Relaxed structures: Pb5SSe3Te

In Pb5SSe3Te, every Pb atom was replaced by Ge or Sn. Each began in the structure of Pb5SSe3Te, and the atoms and the lattice relaxed within its symmetry.

Pb5SSe3Te (R3m), relaxed in LDA (CP2K):
{"group": "R3m", "cell": {"a": 4.268, "c": 52.195}, "sites": [["Pb", "3a", 0, 0, 0.0018], ["Pb", "3a", 0, 0, 0.1945], ["Pb", "3a", 0, 0, 0.4011], ["Pb", "3a", 0, 0, 0.6026], ["Pb", "3a", 0, 0, 0.8004], ["S", "3a", 0, 0, 0.4975], ["Se", "3a", 0, 0, 0.1006], ["Se", "3a", 0, 0, 0.3019], ["Se", "3a", 0, 0, 0.7012], ["Te", "3a", 0, 0, 0.8985]]}

Ge5SSe3Te (R3m), relaxed in PBEsol (our DFT code):
{"group": "R3m", "cell": {"a": 3.941, "c": 49.457}, "sites": [["Ge", "3a", 0, 0, 0.004], ["Ge", "3a", 0, 0, 0.1969], ["Ge", "3a", 0, 0, 0.4036], ["Ge", "3a", 0, 0, 0.6048], ["Ge", "3a", 0, 0, 0.8031], ["S", "3a", 0, 0, 0.4947], ["Se", "3a", 0, 0, 0.0984], ["Se", "3a", 0, 0, 0.2994], ["Se", "3a", 0, 0, 0.6988], ["Te", "3a", 0, 0, 0.8964]]}

Ge5SSe3Te (R3m), relaxed in LDA (CP2K):
{"group": "R3m", "cell": {"a": 3.91, "c": 49.404}, "sites": [["Ge", "3a", 0, 0, 0.1968], ["Ge", "3a", 0, 0, 0.3948], ["Ge", "3a", 0, 0, 0.5962], ["Ge", "3a", 0, 0, 0.8029], ["Ge", "3a", 0, 0, 0.9957], ["S", "3a", 0, 0, 0.5057], ["Se", "3a", 0, 0, 0.3014], ["Se", "3a", 0, 0, 0.7007], ["Se", "3a", 0, 0, 0.9019], ["Te", "3a", 0, 0, 0.104]]}

Sn5SSe3Te (R3m), relaxed in LDA (CP2K):
{"group": "R3m", "cell": {"a": 4.195, "c": 51.301}, "sites": [["S", "3a", 0, 0, 0.5034], ["Se", "3a", 0, 0, 0.2994], ["Se", "3a", 0, 0, 0.6987], ["Se", "3a", 0, 0, 0.8999], ["Sn", "3a", 0, 0, 0.1988], ["Sn", "3a", 0, 0, 0.3968], ["Sn", "3a", 0, 0, 0.5982], ["Sn", "3a", 0, 0, 0.805], ["Sn", "3a", 0, 0, 0.9976], ["Te", "3a", 0, 0, 0.1022]]}

Sn5SSe3Te (R3m), held on the lattice of Pb5SSe3Te, relaxed in PBEsol (our DFT code):
{"group": "R3m", "cell": {"a": 4.334, "c": 53.05}, "sites": [["S", "3a", 0, 0, 0.5049], ["Se", "3a", 0, 0, 0.3009], ["Se", "3a", 0, 0, 0.7003], ["Se", "3a", 0, 0, 0.9013], ["Sn", "3a", 0, 0, 0.1973], ["Sn", "3a", 0, 0, 0.3956], ["Sn", "3a", 0, 0, 0.5968], ["Sn", "3a", 0, 0, 0.8035], ["Sn", "3a", 0, 0, 0.9963], ["Te", "3a", 0, 0, 0.1032]]}

Sn5SSe3Te (R3m), held on the lattice of Pb5SSe3Te, relaxed in LDA (CP2K):
{"group": "R3m", "cell": {"a": 4.269, "c": 52.195}, "sites": [["S", "3a", 0, 0, 0.4952], ["Se", "3a", 0, 0, 0.0988], ["Se", "3a", 0, 0, 0.3], ["Se", "3a", 0, 0, 0.6993], ["Sn", "3a", 0, 0, 0.0036], ["Sn", "3a", 0, 0, 0.1964], ["Sn", "3a", 0, 0, 0.403], ["Sn", "3a", 0, 0, 0.6044], ["Sn", "3a", 0, 0, 0.8024], ["Te", "3a", 0, 0, 0.8969]]}
